Relaxed structures from a DFT study of Sr on Si's site in Si (Fd-3m)

They can include metastable forms and reference structures, such as a clean host or a free molecule. Learned potentials proposed many of the starting structures, and made any amorphous part.

A periodic cell (Si127Sr, charge -2), relaxed in r2SCAN:
128
Lattice="10.8887 -10.8887 0 10.8887 0 10.8887 0 -10.8887 10.8887" pbc="T T T"
Sr 11.997 -10.663 1.483
Si 10.059 -8.694 2.031
Si 7.451 -6.09 2.039
Si 4.747 -3.393 2.037
Si 2.912 -1.545 2.895
Si 8.835 -10.145 3.385
Si 6.128 -7.488 3.414
Si 3.415 -4.774 3.42
Si 11.563 -13.02 3.508
Si 10.202 -11.535 4.741
Si 12.894 -8.836 4.745
Si 7.477 -8.86 4.781
Si 4.764 -6.141 4.774
Si 10.216 -6.116 4.779
Si 2.057 -3.463 4.838
Si 7.497 -3.403 4.773
Si 4.812 -0.699 4.829
Si 8.849 -12.918 6.105
Si 6.119 -10.201 6.133
Si 11.571 -10.211 6.133
Si 3.398 -7.492 6.144
Si 8.846 -7.487 6.131
Si 6.129 -4.771 6.137
Si 11.571 -15.692 6.179
Si 14.304 -12.946 6.168
Si 10.202 -14.283 7.478
Si 7.485 -11.57 7.48
Si 12.933 -11.573 7.499
Si 4.76 -8.864 7.488
Si 10.208 -8.848 7.491
Si 15.642 -8.843 7.477
Si 2.027 -6.157 7.526
Si 7.489 -6.132 7.502
Si 12.929 -6.125 7.481
Si 4.775 -3.416 7.52
Si 10.218 -3.405 7.482
Si 7.511 -0.667 7.523
Si 8.837 -15.636 8.841
Si 6.115 -12.923 8.846
Si 11.574 -18.401 8.877
Si 14.295 -15.675 8.87
Si 11.567 -12.935 8.854
Si 17.033 -12.937 8.869
Si 3.381 -10.163 8.851
Si 8.842 -10.21 8.852
Si 14.294 -10.208 8.854
Si 6.114 -7.492 8.857
Si 11.569 -7.483 8.853
Si 8.849 -4.757 8.857
Si 10.195 -17.007 10.191
Si 7.47 -14.29 10.207
Si 12.928 -14.3 10.212
Si 10.204 -11.572 10.21
Si 15.661 -11.569 10.212
Si 4.75 -11.543 10.184
Si 1.978 -8.898 10.213
Si 7.479 -8.853 10.215
Si 12.931 -8.846 10.209
Si 18.366 -8.836 10.191
Si 4.764 -6.14 10.241
Si 10.211 -6.12 10.215
Si 15.648 -6.115 10.204
Si 7.498 -3.405 10.241
Si 12.902 -3.393 10.182
Si 10.255 -0.63 10.196
Si 14.252 -18.41 11.511
Si 3.413 -12.947 11.523
Si 19.771 -12.893 11.51
Si 8.771 -18.3 11.552
Si 11.56 -15.661 11.57
Si 17.017 -15.658 11.567
Si 6.105 -15.642 11.575
Si 8.839 -12.934 11.572
Si 14.292 -12.932 11.568
Si 6.118 -10.221 11.579
Si 11.569 -10.211 11.575
Si 17.02 -10.2 11.569
Si 8.845 -7.487 11.573
Si 14.293 -7.483 11.571
Si 11.58 -4.761 11.578
Si 12.921 -17.041 12.911
Si 10.202 -14.295 12.93
Si 15.657 -14.294 12.926
Si 7.482 -11.581 12.942
Si 12.932 -11.572 12.934
Si 18.404 -11.559 12.909
Si 4.741 -8.848 12.911
Si 10.205 -8.849 12.934
Si 15.656 -8.843 12.93
Si 7.486 -6.126 12.936
Si 12.939 -6.127 12.94
Si 10.212 -3.381 12.911
Si 11.507 -18.361 14.275
Si 17.002 -18.387 14.287
Si 8.846 -15.655 14.302
Si 14.277 -15.662 14.271
Si 19.748 -15.643 14.286
Si 6.126 -12.946 14.308
Si 11.565 -12.934 14.294
Si 17.025 -12.915 14.27
Si 8.843 -10.213 14.3
Si 14.293 -10.205 14.294
Si 11.571 -7.488 14.298
Si 14.371 -21.084 14.393
Si 15.644 -17.012 15.637
Si 12.929 -14.299 15.648
Si 18.374 -14.284 15.636
Si 15.66 -11.569 15.647
Si 10.209 -11.571 15.66
Si 7.477 -8.852 15.657
Si 12.93 -8.85 15.66
Si 10.21 -6.121 15.656
Si 14.277 -18.375 16.996
Si 19.734 -18.377 17.011
Si 11.56 -15.65 17.019
Si 17.008 -15.648 17.002
Si 8.848 -12.927 17.031
Si 14.283 -12.923 17.008
Si 11.568 -10.21 17.026
Si 17.042 -21.103 17.066
Si 18.367 -17.008 18.365
Si 15.647 -14.287 18.365
Si 12.931 -11.571 18.387
Si 10.203 -8.843 18.383
Si 16.995 -18.368 19.727
Si 14.283 -15.645 19.734
Si 11.523 -12.919 19.731
Si 19.757 -21.104 19.762

A periodic cell (Si53Sr, charge -2), relaxed in r2SCAN:
54
Lattice="8.1665 -8.1665 0 8.1665 0 8.1665 0 -8.1665 8.1665" pbc="T T T"
Sr 9.161 -7.959 1.573
Si 7.302 -5.927 1.984
Si 4.673 -3.339 2.008
Si 2.898 -1.502 2.883
Si 6.103 -7.409 3.348
Si 3.399 -4.764 3.415
Si 8.838 -10.303 3.526
Si 7.465 -8.797 4.714
Si 10.136 -6.073 4.712
Si 7.494 -3.375 4.736
Si 4.74 -6.15 4.755
Si 4.759 -0.697 4.784
Si 2.029 -3.488 4.86
Si 6.09 -10.168 6.078
Si 8.827 -7.461 6.113
Si 3.336 -7.42 6.116
Si 6.097 -4.736 6.094
Si 8.827 -13 6.184
Si 11.572 -10.231 6.164
Si 7.442 -11.553 7.431
Si 4.718 -8.798 7.428
Si 12.898 -6.091 7.411
Si 10.145 -3.363 7.422
Si 7.561 -0.563 7.448
Si 10.195 -8.835 7.467
Si 1.892 -6.258 7.538
Si 7.451 -6.099 7.463
Si 4.764 -3.409 7.528
Si 11.491 -12.976 8.747
Si 14.339 -10.135 8.742
Si 5.995 -12.83 8.787
Si 3.342 -10.167 8.773
Si 8.807 -10.199 8.812
Si 6.093 -7.481 8.832
Si 11.56 -7.451 8.81
Si 8.838 -4.742 8.827
Si 10.185 -11.577 10.143
Si 12.951 -8.816 10.14
Si 7.456 -8.847 10.195
Si 4.713 -6.104 10.163
Si 10.201 -6.106 10.192
Si 7.484 -3.352 10.166
Si 8.765 -12.89 11.51
Si 14.273 -12.906 11.524
Si 11.543 -10.172 11.487
Si 6.095 -10.218 11.564
Si 8.821 -7.469 11.552
Si 11.606 -15.594 11.652
Si 12.898 -11.53 12.863
Si 10.2 -8.834 12.896
Si 7.446 -6.108 12.906
Si 11.522 -12.885 14.237
Si 14.284 -15.666 14.294
Si 8.781 -10.16 14.255

A periodic cell (Si127Sr, charge -2), relaxed in r2SCAN:
128
Lattice="10.8887 -10.8887 0 10.8887 0 10.8887 0 -10.8887 10.8887" pbc="T T T"
Sr 11.952 -10.706 1.485
Si 10.061 -8.693 2.037
Si 7.447 -6.097 2.043
Si 4.743 -3.4 2.041
Si 2.913 -1.542 2.898
Si 8.836 -10.148 3.388
Si 6.125 -7.495 3.418
Si 3.411 -4.78 3.426
Si 11.567 -13.034 3.522
Si 10.202 -11.542 4.746
Si 12.887 -8.837 4.748
Si 7.475 -8.865 4.786
Si 4.761 -6.148 4.78
Si 10.211 -6.118 4.782
Si 7.492 -3.406 4.775
Si 4.793 -0.704 4.819
Si 2.052 -3.479 4.852
Si 8.845 -12.923 6.11
Si 6.115 -10.206 6.138
Si 11.568 -10.214 6.136
Si 8.842 -7.491 6.135
Si 6.125 -4.774 6.141
Si 11.564 -15.705 6.191
Si 14.299 -12.952 6.171
Si 3.394 -7.498 6.151
Si 10.198 -14.289 7.484
Si 7.482 -11.575 7.485
Si 12.929 -11.577 7.502
Si 4.755 -8.869 7.495
Si 10.204 -8.852 7.494
Si 15.637 -8.848 7.479
Si 2.021 -6.169 7.538
Si 7.484 -6.136 7.506
Si 12.925 -6.129 7.485
Si 4.771 -3.42 7.524
Si 10.212 -3.41 7.483
Si 7.498 -0.672 7.518
Si 8.833 -15.643 8.846
Si 11.572 -18.416 8.891
Si 14.29 -15.679 8.873
Si 6.113 -12.929 8.851
Si 11.563 -12.939 8.857
Si 17.029 -12.941 8.873
Si 3.375 -10.167 8.861
Si 8.839 -10.214 8.856
Si 14.29 -10.212 8.857
Si 6.109 -7.496 8.861
Si 11.565 -7.487 8.856
Si 8.845 -4.762 8.86
Si 10.192 -17.013 10.196
Si 7.467 -14.296 10.212
Si 12.924 -14.304 10.216
Si 10.2 -11.576 10.214
Si 15.657 -11.572 10.215
Si 4.746 -11.549 10.189
Si 1.969 -8.916 10.238
Si 7.475 -8.857 10.218
Si 12.927 -8.85 10.213
Si 18.362 -8.839 10.193
Si 4.758 -6.144 10.244
Si 10.207 -6.125 10.219
Si 15.643 -6.119 10.207
Si 7.493 -3.412 10.244
Si 12.896 -3.397 10.185
Si 10.234 -0.64 10.178
Si 14.247 -18.414 11.516
Si 3.41 -12.953 11.527
Si 19.766 -12.898 11.511
Si 8.768 -18.306 11.556
Si 11.556 -15.665 11.574
Si 17.011 -15.663 11.57
Si 6.101 -15.648 11.579
Si 8.835 -12.938 11.576
Si 14.288 -12.935 11.571
Si 6.113 -10.225 11.582
Si 11.565 -10.215 11.579
Si 17.017 -10.204 11.572
Si 8.841 -7.492 11.576
Si 14.289 -7.488 11.575
Si 11.576 -4.766 11.581
Si 12.919 -17.042 12.916
Si 10.199 -14.299 12.933
Si 15.653 -14.297 12.929
Si 7.477 -11.585 12.945
Si 12.929 -11.576 12.938
Si 18.402 -11.561 12.912
Si 10.201 -8.853 12.938
Si 4.739 -8.849 12.913
Si 15.653 -8.848 12.933
Si 7.482 -6.129 12.939
Si 12.935 -6.131 12.944
Si 10.211 -3.383 12.915
Si 11.504 -18.36 14.281
Si 17 -18.39 14.29
Si 8.841 -15.658 14.305
Si 14.274 -15.664 14.276
Si 19.745 -15.645 14.289
Si 6.12 -12.95 14.31
Si 11.561 -12.938 14.298
Si 17.022 -12.918 14.273
Si 8.838 -10.217 14.303
Si 14.29 -10.209 14.298
Si 11.567 -7.493 14.302
Si 14.357 -21.08 14.384
Si 15.641 -17.016 15.641
Si 18.37 -14.287 15.64
Si 12.925 -14.302 15.652
Si 10.204 -11.574 15.662
Si 15.657 -11.573 15.651
Si 7.471 -8.858 15.661
Si 12.925 -8.855 15.665
Si 10.205 -6.127 15.659
Si 14.274 -18.378 16.999
Si 19.729 -18.382 17.014
Si 11.555 -15.655 17.022
Si 17.005 -15.652 17.005
Si 8.842 -12.931 17.032
Si 14.28 -12.926 17.012
Si 11.563 -10.214 17.03
Si 17.028 -21.11 17.06
Si 18.363 -17.013 18.369
Si 15.644 -14.29 18.369
Si 12.928 -11.574 18.391
Si 10.198 -8.847 18.386
Si 16.989 -18.373 19.731
Si 14.278 -15.648 19.737
Si 11.519 -12.926 19.729
Si 19.741 -21.107 19.753

A periodic cell (Si53Sr), relaxed in r2SCAN:
54
Lattice="8.1665 -8.1665 0 8.1665 0 8.1665 0 -8.1665 8.1665" pbc="T T T"
Sr 7.728 -7.692 0.53
Si 1.999 -0.639 1.901
Si 4.79 -3.392 2.059
Si 7.293 -5.692 2.511
Si 8.928 -10.194 3.348
Si 3.424 -4.772 3.403
Si 6.132 -7.504 3.463
Si 7.563 -8.867 4.743
Si 2.026 -3.43 4.749
Si 4.64 -0.658 4.668
Si 4.752 -6.143 4.779
Si 10.244 -6.106 4.793
Si 7.398 -3.221 4.957
Si 6.195 -10.215 6.122
Si 11.573 -10.244 6.104
Si 8.882 -7.489 6.129
Si 8.929 -12.989 6.153
Si 3.417 -7.469 6.182
Si 6.116 -4.8 6.159
Si 6.859 -1.48 6.699
Si 7.567 -11.581 7.47
Si 4.813 -8.86 7.47
Si 10.24 -8.87 7.47
Si 13.017 -6.173 7.504
Si 7.514 -6.146 7.486
Si 4.655 -3.525 7.495
Si 10.331 -3.432 7.529
Si 1.952 -6.291 7.564
Si 11.475 -13.036 8.845
Si 14.216 -10.381 8.816
Si 11.598 -7.505 8.837
Si 8.889 -4.777 8.83
Si 6.171 -12.896 8.856
Si 3.462 -10.177 8.881
Si 8.877 -10.205 8.864
Si 6.14 -7.489 8.852
Si 10.242 -11.554 10.216
Si 12.985 -8.855 10.173
Si 7.507 -8.843 10.203
Si 4.759 -6.134 10.199
Si 10.246 -6.134 10.196
Si 7.531 -3.418 10.193
Si 11.466 -15.638 11.483
Si 14.324 -12.952 11.547
Si 6.114 -10.158 11.574
Si 11.645 -10.211 11.57
Si 8.885 -7.497 11.561
Si 8.93 -12.767 11.743
Si 13.007 -11.578 12.924
Si 10.301 -8.816 12.901
Si 7.531 -6.128 12.916
Si 14.235 -15.701 14.132
Si 11.672 -12.948 14.304
Si 9.067 -10.165 14.354

A periodic cell (Si53Sr), relaxed in r2SCAN:
54
Lattice="8.1665 -8.1665 0 8.1665 0 8.1665 0 -8.1665 8.1665" pbc="T T T"
Sr 8.493 -8.354 0.852
Si 7.391 -5.87 2.094
Si 4.725 -3.252 2.112
Si 2.608 -1.149 2.497
Si 6.154 -7.424 3.36
Si 3.41 -4.722 3.424
Si 8.867 -10.278 3.467
Si 7.522 -8.788 4.722
Si 4.795 -6.101 4.74
Si 10.187 -6.076 4.739
Si 7.486 -3.306 4.821
Si 4.793 -0.592 4.849
Si 2.033 -3.449 4.86
Si 6.157 -10.16 6.089
Si 11.575 -10.184 6.148
Si 8.867 -7.452 6.118
Si 3.394 -7.379 6.119
Si 6.124 -4.729 6.123
Si 8.866 -12.972 6.215
Si 6.803 -1.353 6.74
Si 4.807 -8.752 7.412
Si 7.496 -11.52 7.475
Si 10.21 -8.818 7.482
Si 7.486 -6.098 7.457
Si 12.926 -6.035 7.522
Si 4.671 -3.474 7.497
Si 10.22 -3.397 7.462
Si 1.916 -6.267 7.56
Si 3.442 -10.153 8.712
Si 11.463 -13.006 8.808
Si 14.189 -10.303 8.825
Si 6.139 -7.447 8.848
Si 11.571 -7.444 8.839
Si 8.862 -4.756 8.833
Si 6.082 -12.796 8.859
Si 8.849 -10.171 8.855
Si 10.212 -11.554 10.184
Si 7.494 -8.804 10.208
Si 12.954 -8.809 10.173
Si 4.752 -6.089 10.172
Si 10.226 -6.087 10.217
Si 7.491 -3.407 10.189
Si 11.585 -10.175 11.529
Si 11.602 -15.564 11.607
Si 8.848 -12.86 11.596
Si 14.291 -12.919 11.571
Si 6.14 -10.101 11.633
Si 8.855 -7.447 11.576
Si 12.945 -11.52 12.902
Si 10.272 -8.783 12.899
Si 7.506 -6.079 12.941
Si 14.289 -15.535 14.334
Si 11.589 -12.898 14.259
Si 8.947 -10.157 14.261

A periodic cell (Si53Sr), relaxed in r2SCAN:
54
Lattice="8.1665 -8.1665 0 8.1665 0 8.1665 0 -8.1665 8.1665" pbc="T T T"
Si 7.436 -6.132 1.983
Si 4.72 -3.423 2.078
Si 2.314 -1.161 2.515
Si 6.204 -7.535 3.363
Si 3.413 -4.844 3.43
Si 8.795 -10.375 3.567
Si 4.86 -6.187 4.717
Si 10.167 -6.146 4.746
Si 7.519 -3.425 4.75
Si 7.478 -8.888 4.795
Si 4.82 -0.703 4.807
Si 2.129 -3.599 4.963
Si 3.452 -7.498 6.022
Si 6.066 -10.225 6.142
Si 8.844 -7.516 6.135
Si 6.139 -4.774 6.114
Si 8.685 -12.998 6.217
Si 11.6 -10.212 6.171
Si 2.743 -5.354 6.715
Si 7.397 -11.57 7.539
Si 10.21 -8.858 7.495
Si 4.723 -8.835 7.507
Si 7.489 -6.135 7.477
Si 12.913 -6.147 7.474
Si 10.161 -3.433 7.459
Si 4.914 -3.302 7.496
Si 7.653 -0.552 7.537
Si 11.711 -12.784 8.829
Si 3.369 -10.254 8.832
Si 8.839 -10.23 8.842
Si 14.44 -10.115 8.837
Si 6.137 -7.505 8.846
Sr 1.718 -7.172 8.836
Si 6.053 -12.958 8.882
Si 11.583 -7.514 8.857
Si 8.85 -4.796 8.865
Si 10.209 -11.589 10.196
Si 7.483 -8.874 10.21
Si 12.969 -8.87 10.193
Si 10.213 -6.162 10.207
Si 4.765 -6.147 10.188
Si 7.493 -3.434 10.214
Si 8.809 -12.973 11.524
Si 11.577 -10.221 11.546
Si 11.615 -15.672 11.643
Si 14.27 -12.952 11.578
Si 6.128 -10.238 11.574
Si 8.843 -7.508 11.572
Si 12.898 -11.591 12.924
Si 10.202 -8.886 12.914
Si 7.446 -6.172 12.922
Si 11.54 -12.961 14.283
Si 8.805 -10.204 14.296
Si 14.326 -15.697 14.355

A periodic cell (Si53Sr, charge +2), relaxed in r2SCAN:
54
Lattice="8.1665 -8.1665 0 8.1665 0 8.1665 0 -8.1665 8.1665" pbc="T T T"
Sr 8.13 -7.999 0.972
Si 4.814 -3.411 2.065
Si 2.441 -0.93 2.322
Si 7.183 -5.667 2.488
Si 8.869 -10.249 3.399
Si 3.422 -4.781 3.38
Si 6.09 -7.507 3.455
Si 7.544 -8.841 4.744
Si 4.727 -6.138 4.789
Si 10.274 -6.13 4.802
Si 2.065 -3.453 4.763
Si 7.487 -3.377 4.79
Si 4.837 -0.721 4.788
Si 8.91 -12.988 6.149
Si 6.184 -10.213 6.101
Si 11.581 -10.236 6.106
Si 8.888 -7.488 6.116
Si 6.132 -4.79 6.114
Si 3.386 -7.48 6.166
Si 6.98 -1.281 6.848
Si 7.572 -11.558 7.448
Si 4.832 -8.829 7.442
Si 10.244 -8.858 7.457
Si 1.935 -6.283 7.549
Si 7.518 -6.134 7.456
Si 12.989 -6.142 7.506
Si 4.67 -3.53 7.464
Si 10.274 -3.429 7.497
Si 11.491 -13.058 8.823
Si 6.186 -12.89 8.801
Si 14.193 -10.356 8.795
Si 3.503 -10.217 8.79
Si 8.895 -10.204 8.835
Si 6.173 -7.49 8.829
Si 11.594 -7.497 8.822
Si 8.888 -4.788 8.815
Si 7.528 -3.422 10.15
Si 10.269 -11.56 10.164
Si 12.958 -8.853 10.16
Si 7.54 -8.839 10.172
Si 4.82 -6.119 10.166
Si 10.245 -6.136 10.178
Si 14.335 -12.927 11.545
Si 6.193 -10.186 11.544
Si 8.892 -7.495 11.539
Si 11.673 -15.59 11.601
Si 8.991 -12.876 11.617
Si 11.628 -10.223 11.555
Si 12.995 -11.57 12.91
Si 10.283 -8.824 12.88
Si 7.564 -6.105 12.879
Si 14.355 -15.59 14.25
Si 11.658 -12.925 14.297
Si 9 -10.214 14.263

A periodic cell (Si53Sr, charge +2), relaxed in r2SCAN:
54
Lattice="8.1665 -8.1665 0 8.1665 0 8.1665 0 -8.1665 8.1665" pbc="T T T"
Sr 8.339 -8.014 1.182
Si 4.803 -3.41 2.065
Si 2.544 -1.072 2.448
Si 7.122 -5.653 2.453
Si 3.422 -4.782 3.397
Si 8.868 -10.286 3.462
Si 6.073 -7.495 3.461
Si 7.53 -8.832 4.753
Si 4.724 -6.131 4.813
Si 10.238 -6.12 4.785
Si 2.07 -3.476 4.808
Si 7.484 -3.384 4.768
Si 4.799 -0.711 4.758
Si 6.161 -10.205 6.105
Si 11.587 -10.225 6.119
Si 8.879 -7.482 6.123
Si 6.138 -4.774 6.12
Si 8.895 -12.998 6.173
Si 3.366 -7.469 6.178
Si 7.071 -1.134 6.985
Si 7.554 -11.548 7.448
Si 4.817 -8.814 7.449
Si 10.239 -8.849 7.463
Si 7.513 -6.124 7.464
Si 12.949 -6.136 7.486
Si 4.707 -3.489 7.474
Si 10.235 -3.418 7.493
Si 1.923 -6.273 7.575
Si 11.502 -13.026 8.811
Si 6.153 -12.889 8.772
Si 14.22 -10.313 8.827
Si 3.484 -10.217 8.778
Si 8.881 -10.195 8.832
Si 6.165 -7.481 8.832
Si 11.585 -7.488 8.831
Si 8.875 -4.78 8.832
Si 10.259 -11.549 10.158
Si 7.53 -8.831 10.173
Si 12.947 -8.842 10.173
Si 4.813 -6.102 10.158
Si 10.237 -6.127 10.188
Si 7.524 -3.417 10.175
Si 6.18 -10.18 11.541
Si 8.879 -7.487 11.543
Si 11.646 -15.569 11.579
Si 8.956 -12.875 11.583
Si 14.32 -12.923 11.559
Si 11.607 -10.211 11.558
Si 12.97 -11.56 12.911
Si 10.265 -8.815 12.889
Si 7.549 -6.103 12.888
Si 14.324 -15.584 14.245
Si 11.618 -12.914 14.289
Si 8.96 -10.206 14.254

A periodic cell (Si127Sr, charge +2), relaxed in r2SCAN:
128
Lattice="10.8887 -10.8887 0 10.8887 0 10.8887 0 -10.8887 10.8887" pbc="T T T"
Sr 11.051 -10.71 1.14
Si 7.464 -6.106 2.068
Si 4.784 -3.425 2.068
Si 9.799 -8.372 2.464
Si 2.509 -1.083 2.455
Si 6.109 -7.491 3.409
Si 3.398 -4.779 3.408
Si 11.562 -13.001 3.47
Si 8.772 -10.212 3.473
Si 10.219 -11.557 4.789
Si 7.422 -8.835 4.829
Si 12.927 -8.849 4.808
Si 4.755 -6.135 4.775
Si 10.19 -6.104 4.796
Si 2.053 -3.465 4.826
Si 7.483 -3.405 4.773
Si 4.783 -0.699 4.794
Si 8.839 -12.938 6.129
Si 14.287 -12.934 6.142
Si 3.394 -7.495 6.136
Si 8.841 -7.488 6.143
Si 6.119 -4.769 6.128
Si 11.552 -15.691 6.162
Si 6.086 -10.225 6.164
Si 11.569 -10.206 6.157
Si 10.209 -14.292 7.489
Si 7.486 -11.568 7.49
Si 12.931 -11.575 7.503
Si 4.74 -8.854 7.507
Si 10.2 -8.844 7.504
Si 15.649 -8.845 7.495
Si 2.036 -6.15 7.506
Si 7.469 -6.134 7.496
Si 12.931 -6.126 7.496
Si 4.752 -3.419 7.495
Si 10.188 -3.424 7.478
Si 7.46 -0.697 7.474
Si 8.845 -15.651 8.848
Si 6.128 -12.934 8.849
Si 11.613 -18.416 8.889
Si 14.282 -15.67 8.856
Si 11.563 -12.933 8.855
Si 16.994 -12.937 8.85
Si 3.363 -10.164 8.89
Si 8.843 -10.212 8.856
Si 14.287 -10.201 8.852
Si 6.105 -7.494 8.857
Si 11.574 -7.489 8.853
Si 8.838 -4.781 8.852
Si 9.761 -1.134 9.705
Si 10.242 -16.999 10.183
Si 7.486 -14.293 10.212
Si 12.93 -14.294 10.206
Si 10.205 -11.572 10.213
Si 15.632 -11.579 10.205
Si 4.78 -11.536 10.184
Si 12.923 -8.853 10.216
Si 18.341 -8.854 10.219
Si 7.482 -8.845 10.206
Si 4.734 -6.153 10.221
Si 10.197 -6.144 10.205
Si 15.651 -6.129 10.212
Si 7.412 -3.474 10.195
Si 12.927 -3.439 10.221
Si 1.94 -8.95 10.309
Si 14.244 -18.421 11.533
Si 8.814 -18.317 11.508
Si 3.463 -12.963 11.509
Si 6.122 -15.655 11.561
Si 16.965 -15.698 11.585
Si 11.566 -15.642 11.575
Si 19.65 -13.016 11.566
Si 8.844 -12.934 11.573
Si 14.28 -12.935 11.576
Si 6.135 -10.211 11.575
Si 11.563 -10.213 11.575
Si 16.978 -10.209 11.568
Si 8.841 -7.495 11.577
Si 14.289 -7.488 11.566
Si 11.568 -4.799 11.568
Si 12.956 -16.996 12.901
Si 10.208 -14.285 12.932
Si 15.645 -14.294 12.928
Si 7.492 -11.569 12.932
Si 12.922 -11.573 12.934
Si 18.343 -11.561 12.917
Si 10.203 -8.854 12.933
Si 4.781 -8.821 12.901
Si 15.635 -8.846 12.938
Si 7.481 -6.13 12.928
Si 12.931 -6.142 12.938
Si 10.215 -3.434 12.918
Si 14.354 -21.027 14.335
Si 17.014 -18.373 14.302
Si 11.639 -18.31 14.337
Si 19.724 -15.659 14.301
Si 8.852 -15.642 14.297
Si 14.292 -15.65 14.302
Si 6.135 -12.926 14.296
Si 11.567 -12.935 14.299
Si 17.008 -12.942 14.301
Si 8.842 -10.21 14.299
Si 14.283 -10.216 14.295
Si 11.562 -7.495 14.294
Si 10.207 -11.57 15.648
Si 15.654 -17.01 15.656
Si 12.928 -14.291 15.657
Si 18.372 -14.294 15.656
Si 15.649 -11.569 15.652
Si 7.485 -8.849 15.656
Si 12.93 -8.848 15.652
Si 10.208 -6.13 15.651
Si 17.008 -21.082 17.021
Si 14.302 -18.362 17.03
Si 19.731 -18.372 17.015
Si 11.582 -15.655 17.024
Si 17.012 -15.654 17.021
Si 8.849 -12.926 17.013
Si 14.294 -12.935 17.016
Si 11.565 -10.212 17.004
Si 18.377 -17.011 18.376
Si 15.655 -14.289 18.377
Si 12.959 -11.535 18.361
Si 10.242 -8.82 18.361
Si 19.703 -21.031 19.682
Si 17.009 -18.365 19.734
Si 14.303 -15.659 19.735
Si 11.643 -12.964 19.684

A periodic cell (Si127Sr, charge +2), relaxed in r2SCAN:
128
Lattice="10.8887 -10.8887 0 10.8887 0 10.8887 0 -10.8887 10.8887" pbc="T T T"
Sr 11.121 -10.709 1.127
Si 7.457 -6.106 2.062
Si 4.779 -3.428 2.062
Si 9.804 -8.386 2.444
Si 2.52 -1.099 2.469
Si 6.108 -7.491 3.406
Si 3.396 -4.779 3.408
Si 11.573 -13.003 3.478
Si 8.786 -10.212 3.466
Si 10.222 -11.559 4.786
Si 12.922 -8.852 4.807
Si 7.43 -8.832 4.82
Si 4.754 -6.133 4.778
Si 10.192 -6.105 4.798
Si 2.053 -3.469 4.83
Si 7.481 -3.405 4.768
Si 4.779 -0.699 4.794
Si 8.842 -12.934 6.125
Si 14.284 -12.935 6.141
Si 3.391 -7.494 6.138
Si 8.844 -7.49 6.143
Si 6.121 -4.767 6.129
Si 11.547 -15.69 6.164
Si 6.09 -10.226 6.159
Si 11.568 -10.209 6.16
Si 10.205 -14.289 7.493
Si 7.488 -11.57 7.492
Si 12.928 -11.579 7.506
Si 4.741 -8.853 7.506
Si 15.645 -8.85 7.495
Si 10.198 -8.849 7.507
Si 2.032 -6.146 7.508
Si 7.469 -6.135 7.496
Si 12.927 -6.131 7.495
Si 4.753 -3.417 7.495
Si 10.19 -3.431 7.471
Si 7.456 -0.699 7.47
Si 8.84 -15.646 8.848
Si 6.128 -12.933 8.847
Si 11.589 -18.406 8.881
Si 14.279 -15.666 8.856
Si 11.562 -12.935 8.859
Si 16.994 -12.935 8.853
Si 3.368 -10.186 8.881
Si 8.842 -10.214 8.86
Si 14.285 -10.207 8.854
Si 6.11 -7.497 8.858
Si 11.57 -7.491 8.854
Si 8.842 -4.781 8.852
Si 9.771 -1.108 9.721
Si 10.227 -16.996 10.19
Si 7.484 -14.289 10.213
Si 12.927 -14.295 10.212
Si 10.205 -11.572 10.217
Si 15.633 -11.579 10.212
Si 4.778 -11.547 10.19
Si 12.923 -8.853 10.217
Si 18.331 -8.851 10.216
Si 7.481 -8.85 10.212
Si 4.738 -6.146 10.215
Si 10.198 -6.143 10.212
Si 15.646 -6.13 10.215
Si 7.423 -3.465 10.195
Si 12.924 -3.442 10.217
Si 1.978 -8.902 10.265
Si 14.255 -18.408 11.549
Si 8.8 -18.318 11.508
Si 3.457 -12.973 11.51
Si 6.121 -15.653 11.56
Si 16.975 -15.689 11.591
Si 11.564 -15.647 11.576
Si 19.665 -13 11.573
Si 8.844 -12.933 11.574
Si 14.279 -12.935 11.577
Si 6.13 -10.212 11.576
Si 11.563 -10.213 11.576
Si 16.98 -10.209 11.57
Si 8.842 -7.497 11.576
Si 14.286 -7.491 11.569
Si 11.568 -4.795 11.571
Si 12.949 -16.998 12.914
Si 10.207 -14.287 12.934
Si 15.645 -14.289 12.934
Si 7.49 -11.569 12.934
Si 12.923 -11.573 12.936
Si 18.352 -11.557 12.919
Si 10.204 -8.854 12.936
Si 4.778 -8.825 12.911
Si 15.633 -8.849 12.941
Si 7.488 -6.13 12.933
Si 12.928 -6.143 12.941
Si 10.222 -3.422 12.921
Si 14.348 -21.031 14.341
Si 17.017 -18.372 14.298
Si 11.628 -18.317 14.341
Si 19.731 -15.651 14.296
Si 8.849 -15.648 14.293
Si 14.293 -15.648 14.299
Si 6.128 -12.927 14.291
Si 11.566 -12.934 14.297
Si 17.012 -12.934 14.296
Si 8.844 -10.21 14.297
Si 14.28 -10.214 14.297
Si 11.562 -7.496 14.297
Si 15.654 -17.012 15.653
Si 12.929 -14.291 15.655
Si 18.374 -14.291 15.654
Si 10.207 -11.569 15.651
Si 15.647 -11.571 15.652
Si 7.483 -8.85 15.654
Si 12.927 -8.85 15.657
Si 10.205 -6.13 15.651
Si 17.008 -21.084 17.017
Si 14.299 -18.366 17.023
Si 19.728 -18.373 17.01
Si 11.584 -15.653 17.019
Si 17.012 -15.653 17.016
Si 8.848 -12.929 17.01
Si 14.294 -12.936 17.012
Si 11.564 -10.213 17.01
Si 18.378 -17.011 18.375
Si 15.655 -14.288 18.376
Si 12.95 -11.549 18.361
Si 10.228 -8.826 18.359
Si 19.686 -21.03 19.68
Si 17.004 -18.364 19.727
Si 14.3 -15.659 19.729
Si 11.629 -12.975 19.683
